Relaxed structures: Fe4CoPd3

In Fe4CoPd3, every Co atom was replaced by Mn, Rh, Ir or Pt. Each began in the structure of Fe4CoPd3, and the atoms and the lattice relaxed within its symmetry.

Fe4CoPd3 (P4/mmm), spin-polarized, relaxed in r2SCAN:
{"group": "P4/mmm", "cell": {"a": 2.738, "c": 14.037}, "sites": [["Co", "1d", 0.5, 0.5, 0.5], ["Fe", "2g", 0, 0, 0.1312], ["Fe", "2g", 0, 0, 0.3937], ["Pd", "1c", 0.5, 0.5, 0], ["Pd", "2h", 0.5, 0.5, 0.2644]]}

Fe4MnPd3 (P4/mmm), spin-polarized, relaxed in PBEsol:
{"group": "P4/mmm", "cell": {"a": 2.675, "c": 14.487}, "sites": [["Fe", "2g", 0, 0, 0.1276], ["Fe", "2g", 0, 0, 0.3822], ["Mn", "1d", 0.5, 0.5, 0.5], ["Pd", "1c", 0.5, 0.5, 0], ["Pd", "2h", 0.5, 0.5, 0.2564]]}

Fe4RhPd3 (P4/mmm), spin-polarized, relaxed in PBEsol:
{"group": "P4/mmm", "cell": {"a": 2.664, "c": 14.727}, "sites": [["Fe", "2g", 0, 0, 0.1261], ["Fe", "2g", 0, 0, 0.3787], ["Pd", "1c", 0.5, 0.5, 0], ["Pd", "2h", 0.5, 0.5, 0.252], ["Rh", "1d", 0.5, 0.5, 0.5]]}

Fe4IrPd3 (P4/mmm), spin-polarized, relaxed in PBEsol:
{"group": "P4/mmm", "cell": {"a": 2.658, "c": 14.77}, "sites": [["Fe", "2g", 0, 0, 0.126], ["Fe", "2g", 0, 0, 0.3785], ["Ir", "1d", 0.5, 0.5, 0.5], ["Pd", "1c", 0.5, 0.5, 0], ["Pd", "2h", 0.5, 0.5, 0.2517]]}

Fe4PtPd3 (P4/mmm), spin-polarized, relaxed in PBEsol:
{"group": "P4/mmm", "cell": {"a": 2.673, "c": 14.835}, "sites": [["Fe", "2g", 0, 0, 0.1247], ["Fe", "2g", 0, 0, 0.3746], ["Pd", "1c", 0.5, 0.5, 0], ["Pd", "2h", 0.5, 0.5, 0.2493], ["Pt", "1d", 0.5, 0.5, 0.5]]}

Fe4PtPd3 (P4/mmm), held on the lattice of Fe4CoPd3, spin-polarized, relaxed in r2SCAN:
{"group": "P4/mmm", "cell": {"a": 2.737, "c": 14.039}, "sites": [["Fe", "2g", 0, 0, 0.1244], ["Fe", "2g", 0, 0, 0.3741], ["Pd", "1c", 0.5, 0.5, 0], ["Pd", "2h", 0.5, 0.5, 0.2487], ["Pt", "1d", 0.5, 0.5, 0.5]]}

Fe4PtPd3 (P4/mmm), held on the lattice of Fe4CoPd3, spin-polarized, relaxed in PBEsol:
{"group": "P4/mmm", "cell": {"a": 2.68, "c": 14.091}, "sites": [["Fe", "2g", 0, 0, 0.1245], ["Fe", "2g", 0, 0, 0.3739], ["Pd", "1c", 0.5, 0.5, 0], ["Pd", "2h", 0.5, 0.5, 0.2488], ["Pt", "1d", 0.5, 0.5, 0.5]]}
